Relaxed structures: SnSi3O8

In SnSi3O8, a fraction x of the Si atoms was replaced by Ge. Every composition used one cell of 12 atoms with 3 of these sites, and the atoms and the lattice relaxed.

SnSi3O8 (C2/m), relaxed in PBEsol (VASP):
{"group": "C2/m", "cell": {"a": 8.576, "b": 5.681, "c": 4.359, "beta": 91.63}, "sites": [["O", "4i", 0.1533, 0.5, 0.6506], ["O", "4i", 0.1579, 0, 0.7091], ["O", "8j", 0.1029, 0.2218, 0.2039], ["Si", "2a", 0, 0, 0], ["Si", "4f", 0.25, 0.25, 0.5], ["Sn", "2b", 0, 0.5, 0]]}

SnGe3O8 (C2/m), relaxed in PBEsol (VASP):
{"group": "C2/m", "cell": {"a": 8.975, "b": 5.957, "c": 4.528, "beta": 90.8}, "sites": [["Ge", "2a", 0, 0, 0], ["Ge", "4f", 0.25, 0.25, 0.5], ["O", "4i", 0.1522, 0.5, 0.6658], ["O", "4i", 0.1571, 0, 0.7038], ["O", "8j", 0.1008, 0.2331, 0.1987], ["Sn", "2b", 0, 0.5, 0]]}
